ScTaIr2 (P4/mmm)

ScTaIr2 was built from ScTaCo2 (P4/mmm; itself made from TiFe by substitution) by replacing Co by Ir.

Method
We optimised the atoms and lattice with plane-wave PBE in our DFT code, keeping the symmetry. We then ran LAK (VASP) on the result. For comparison we relaxed it with the machine-learned potential PET-OMat-S.

Computing times, on virtual CPUs of a shared Intel Xeon (Granite Rapids) server
Method | k-points | One run
PBE (our DFT code) | 12×12×6 | 37 s on 1 CPU
LAK (VASP) | 12×12×6 | not given
PET-OMat-S | n/a | under 1 s on 1 CPU
One run is the wall time to compute the 4-atom cell from scratch, at fixed geometry with those k-points, plus any analysis of its bands, orbitals and charges, which differs between methods.

The density of states is a broadened average over interpolated bands, and can be 20% or more from the value at the Fermi level itself. The Fermi velocity is from interpolated bands, which at times puts it 10 to 20% too low.

Structure
The crystal is tetragonal (P4/mmm). Its primitive cell in fractional coordinates:
a, b, c = 3.016, 3.016, 7.272 Å; α, β, γ = 90°, 90°, 90°
Sc 0 0 0
Ir 0.5 0.5 0.2548
Ir 0.5 0.5 0.7452
Ta 0 0 0.5

Stability
At 0 K, PBE finds no imaginary vibration at the zone centre, though PET-OMat-S finds it unstable, with imaginary vibration in a supercell of 64 atoms (down to 59i cm⁻¹).

Properties
Property | Method and value
Formation energy (eV/atom) | PBE gives −0.740, PET-OMat-S gives −0.751
Volume per atom (Å³) | PBE gives 16.53, PET-OMat-S gives 16.64
Bulk modulus (GPa) | PET-OMat-S gives 173
Density of states at E_F (states/eV per atom) | PBE gives 0.66, LAK gives 0.58
Highest phonon at Γ (cm⁻¹) | PBE gives 259, PET-OMat-S gives 252
Mean Fermi velocity (10⁵ m/s) | PBE gives 4.8, LAK gives 5.3

It has no band gap in PBE, and the states at the Fermi level are mainly Ta d and Ir d.